Crystal record: EuNdB12 (Fm-3m)

The starting structure is Materials Project mp-1220180.

Method
VASP relaxed the atoms and the lattice in PBE+U, with PBE PAW potentials (B, Nd_3, Eu), a 520 eV cutoff, Gaussian smearing of 0.1 eV, U = 6 eV on Eu f and 5×5×3 k-points along the computed cell's own vectors. The spins are collinear and spin–orbit coupling is left out, so no moment has an orbital part. An atom's moment is the part within a sphere round it, so the atoms' moments needn't add up to the cell's. In a test, a search of spin orders like the one below ended with antiparallel spins for three in four known antiferromagnets, and with parallel ones for seven in eight ferromagnets.

Computing times, on virtual CPUs of a shared server
Method | k-points | Work | Runs | Total CPU time
PBE+U (VASP) | 5×5×3 | 1 cell of 28 atoms, relaxed | 8 | 9.9 h
A total includes any relaxation, mostly from another method's geometry, and further runs for band edges, spin states, other properties or references, whose cells and meshes can differ.

The 4f electrons of Nd are frozen in the core, as in Nd³⁺, so no computed moment includes theirs. By Hund's rules the free ion has 3.27 μB, from spin and orbit together, and a crystal's field can lower that. The PBE+U formation energy is against the pure elements, each relaxed by the same method, and has no fitted corrections. In a test on known compounds, such values lay typically 0.05 eV per atom from measured enthalpies, and over 0.18 in one case of ten. It doesn't show whether the crystal is stable against other compounds.

Structure
The crystal is cubic (Fm-3m). Its 28-atom cell in extended XYZ format, in Å:
28
Lattice="0 4.1528 -4.1528 0 -4.1528 -4.1528 -8.3056 0 0" pbc="T T T"
B -7.472 -2.076 -2.076
B -3.319 -2.076 -2.076
B -6.229 2.076 -4.986
B -2.076 2.076 -4.986
B -6.229 0.833 -6.229
B -2.076 0.833 -6.229
B -6.229 -2.076 -3.319
B -2.076 -2.076 -3.319
B -6.229 -0.833 -2.076
B -2.076 -0.833 -2.076
B -4.986 -2.076 -2.076
B -0.833 -2.076 -2.076
B -3.319 2.076 -2.076
B -7.472 2.076 -2.076
B -2.076 -2.076 -4.986
B -6.229 -2.076 -4.986
B -2.076 0.833 -2.076
B -6.229 0.833 -2.076
B -2.076 2.076 -3.319
B -6.229 2.076 -3.319
B -2.076 -0.833 -6.229
B -6.229 -0.833 -6.229
B -0.833 2.076 -2.076
B -4.986 2.076 -2.076
Nd -4.153 0 0
Nd 0 0 -4.153
Eu 0 0 0
Eu -4.153 0 -4.153

Spin moments in μB, without the 4f electrons of Nd, in the same order of atoms:
PBE+U: 0.00 0.00 0.00 0.00 0.00 0.00 0.00 0.00 0.00 0.00 0.00 0.00 0.00 0.00 0.00 0.00 0.00 0.00 0.00 0.00 0.00 0.00 0.00 0.00 −0.01 0.01 6.69 −6.69

Results
Net spin moment of the 28-atom cell, without the 4f electrons of Nd: PBE+U gives 0.00 μB
Formation energy: PBE+U gives −0.476 eV/atom
Volume: PBE+U gives 10.23 Å³ per atom

In PBE+U the state given has antiparallel spins that cancel, and no gap or one of under 0.1 eV. Its spins started with sizes of 7 μB on Eu. The cell was doubled to hold this order. The crystal was first relaxed from a start with parallel spins, and two other patterns of signs were then tried at that geometry. The lower lay 2 meV per atom of Eu below the first state, so it was relaxed in its turn and is the one given. The first had parallel spins, with a net moment of 13.97 μB for this cell. So small a difference leaves the true order open. The relaxation kept the symmetry of the atoms and their starting spins. Any distortions of under 0.02 Å were then averaged out.